Relaxed structures: CdZnTe2

One point defect at a time was put into CdZnTe2: Zn vacancy (site 2 of 4); Cd vacancy (site 4 of 4). The perfect cell has 32 atoms. Its lattice was held, and the atoms relaxed.

CdZnTe2 (P1), relaxed in r2SCAN:
32
Lattice="-8.3418 2.2262 0.0051 0 8.905 0 -1.0634 -2.2262 -13.6857" pbc="T T T"
Te -4.631 2.227 -12.604
Te -4.631 6.68 -12.604
Te -0.969 -0.001 -12.203
Te -0.969 4.452 -12.203
Zn -2.244 2.226 -11.451
Zn -2.244 6.678 -11.451
Cd -6.832 2.227 -10.828
Cd -6.832 6.68 -10.828
Te -6.616 4.453 -9.116
Te -6.616 8.906 -9.116
Te -2.513 2.225 -8.81
Te -2.513 6.678 -8.81
Cd -4.031 -0.001 -7.98
Cd -4.031 4.452 -7.98
Zn -8.609 4.453 -7.387
Zn -8.609 8.905 -7.387
Te -8.456 2.227 -5.903
Te -8.456 6.679 -5.903
Te -4.364 4.452 -5.175
Te -4.364 8.904 -5.175
Cd -5.973 2.226 -4.524
Cd -5.973 6.678 -4.524
Zn -1.973 0 -4.01
Zn -1.973 4.453 -4.01
Te -1.74 2.227 -2.54
Te -1.74 6.679 -2.54
Te -6.458 2.226 -1.734
Te -6.458 6.678 -1.734
Zn -7.81 4.452 -1.133
Zn -7.81 8.904 -1.133
Cd -3.841 2.227 -0.624
Cd -3.841 6.68 -0.624

CdZnTe2 (P1), relaxed in PBEsol:
32
Lattice="-8.2571 2.2068 0.0035 0 8.8272 0 -1.0553 -2.2068 -13.5586" pbc="T T T"
Te -4.588 2.208 -12.491
Te -4.588 6.622 -12.491
Te -0.959 -0.001 -12.088
Te -0.959 4.412 -12.088
Zn -2.221 2.206 -11.342
Zn -2.221 6.619 -11.342
Cd -6.763 2.208 -10.73
Cd -6.763 6.622 -10.73
Te -6.55 4.415 -9.038
Te -6.55 8.828 -9.038
Te -2.493 2.206 -8.725
Te -2.493 6.619 -8.725
Cd -3.994 -0.001 -7.907
Cd -3.994 4.412 -7.907
Zn -8.521 4.414 -7.316
Zn -8.521 8.828 -7.316
Te -8.369 2.207 -5.849
Te -8.369 6.621 -5.849
Te -4.324 4.413 -5.13
Te -4.324 8.827 -5.13
Cd -5.913 2.206 -4.485
Cd -5.913 6.62 -4.485
Zn -1.955 0.001 -3.97
Zn -1.955 4.414 -3.97
Te -1.727 2.207 -2.515
Te -1.727 6.621 -2.515
Te -6.391 2.206 -1.722
Te -6.391 6.62 -1.722
Zn -7.729 4.413 -1.125
Zn -7.729 8.826 -1.125
Cd -3.804 2.208 -0.618
Cd -3.804 6.622 -0.618

A neutral Zn vacancy (site 2 of 4) in CdZnTe2 (P1), 32-atom cell, relaxed in r2SCAN:
31
Lattice="-8.3418 2.2262 0.0051 0 8.905 0 -1.0634 -2.2262 -13.6857" pbc="T T T"
Te -4.635 2.217 -12.57
Te -4.671 6.682 -12.589
Te -0.956 -0.013 -12.195
Te -0.981 4.466 -12.198
Zn -2.226 2.218 -11.422
Zn -2.304 6.688 -11.391
Cd -6.855 6.746 -10.765
Cd -6.826 2.117 -10.749
Te -6.624 4.441 -9.116
Te -6.781 8.874 -8.947
Te -2.509 2.221 -8.782
Te -2.375 6.725 -8.779
Cd -4.09 -0.056 -8.072
Cd -3.987 4.539 -8.047
Zn -8.586 4.446 -7.291
Te -8.452 2.17 -5.961
Te -8.44 6.719 -5.954
Te -4.333 4.456 -5.208
Te -4.349 8.913 -5.204
Cd -6.01 2.247 -4.591
Cd -5.995 6.67 -4.578
Zn -1.93 0.016 -4.069
Zn -1.916 4.445 -4.062
Te -1.746 6.682 -2.55
Te -1.737 2.228 -2.539
Te -6.447 2.227 -1.759
Te -6.451 6.682 -1.753
Zn -7.802 4.452 -1.136
Zn -7.816 8.909 -1.139
Cd -3.84 2.233 -0.627
Cd -3.845 6.669 -0.618

A neutral Zn vacancy (site 2 of 4) in CdZnTe2 (P1), 32-atom cell, relaxed in PBEsol:
31
Lattice="-8.2571 2.2068 0.0035 0 8.8272 0 -1.0553 -2.2068 -13.5586" pbc="T T T"
Te -4.594 2.196 -12.456
Te -4.633 6.636 -12.459
Te -0.94 -0.018 -12.076
Te -0.975 4.431 -12.079
Zn -2.204 2.195 -11.309
Zn -2.284 6.631 -11.265
Cd -6.795 6.705 -10.65
Cd -6.751 2.085 -10.635
Te -6.552 4.406 -9.035
Te -6.768 8.796 -8.811
Te -2.49 2.189 -8.689
Te -2.316 6.67 -8.664
Cd -4.072 -0.071 -8.008
Cd -3.941 4.502 -7.975
Zn -8.492 4.403 -7.207
Te -8.365 2.1 -5.949
Te -8.359 6.702 -5.942
Te -4.298 4.421 -5.165
Te -4.303 8.833 -5.165
Cd -5.956 2.223 -4.567
Cd -5.947 6.618 -4.549
Zn -1.896 0.01 -4.042
Zn -1.892 4.413 -4.036
Te -1.712 2.208 -2.531
Te -1.735 6.625 -2.524
Te -6.374 2.207 -1.76
Te -6.382 6.627 -1.746
Zn -7.716 4.412 -1.127
Zn -7.733 8.834 -1.13
Cd -3.792 2.212 -0.632
Cd -3.809 6.622 -0.601

A neutral Cd vacancy (site 4 of 4) in CdZnTe2 (P1), 32-atom cell, relaxed in r2SCAN:
31
Lattice="-8.3418 2.2262 0.0051 0 8.905 0 -1.0634 -2.2262 -13.6857" pbc="T T T"
Te -4.631 2.21 -12.628
Te -4.638 6.699 -12.613
Te -9.282 2.208 -12.214
Te -0.958 4.461 -12.227
Zn -2.238 2.214 -11.473
Zn -2.253 6.677 -11.433
Cd -6.808 2.224 -10.809
Cd -6.83 6.682 -10.813
Te -6.598 4.453 -9.089
Te -6.622 8.904 -9.082
Te -2.505 2.216 -8.812
Te -2.537 6.681 -8.772
Cd -4.043 0.011 -7.861
Cd -4.023 4.431 -7.849
Zn -8.608 4.38 -7.33
Zn -8.627 8.981 -7.313
Te -8.431 6.676 -5.901
Te -8.336 2.228 -5.812
Te -4.437 4.274 -5.083
Te -4.45 9.094 -5.096
Cd -5.866 6.681 -4.576
Zn -2.006 0.006 -4.117
Zn -2.018 4.456 -4.049
Te -1.761 6.694 -2.565
Te -1.734 2.22 -2.543
Te -6.443 2.224 -1.96
Te -6.474 6.682 -1.762
Zn -7.763 4.379 -1.187
Zn -7.779 8.976 -1.197
Cd -3.932 2.224 -0.706
Cd -3.863 6.687 -0.643

A neutral Cd vacancy (site 4 of 4) in CdZnTe2 (P1), 32-atom cell, relaxed in PBEsol:
31
Lattice="-8.2571 2.2068 0.0035 0 8.8272 0 -1.0553 -2.2068 -13.5586" pbc="T T T"
Te -4.588 2.186 -12.519
Te -4.595 6.646 -12.499
Te -9.181 2.185 -12.107
Te -0.947 4.425 -12.121
Zn -2.21 2.192 -11.369
Zn -2.23 6.62 -11.314
Cd -6.735 2.206 -10.707
Cd -6.764 6.622 -10.713
Te -6.529 4.415 -9.001
Te -6.56 8.826 -8.997
Te -2.483 2.197 -8.725
Te -2.522 6.627 -8.67
Cd -4.014 0.019 -7.774
Cd -3.985 4.389 -7.758
Zn -8.523 4.335 -7.252
Zn -8.542 8.91 -7.23
Te -8.343 6.617 -5.842
Te -8.209 2.21 -5.728
Te -4.427 4.188 -5.018
Te -4.438 9.058 -5.035
Cd -5.786 6.621 -4.548
Zn -1.999 0.01 -4.092
Zn -2.012 4.41 -4.01
Te -1.75 6.638 -2.55
Te -1.717 2.195 -2.517
Te -6.361 2.204 -2.025
Te -6.405 6.625 -1.759
Zn -7.666 4.328 -1.185
Zn -7.692 8.909 -1.202
Cd -3.906 2.204 -0.708
Cd -3.825 6.632 -0.636
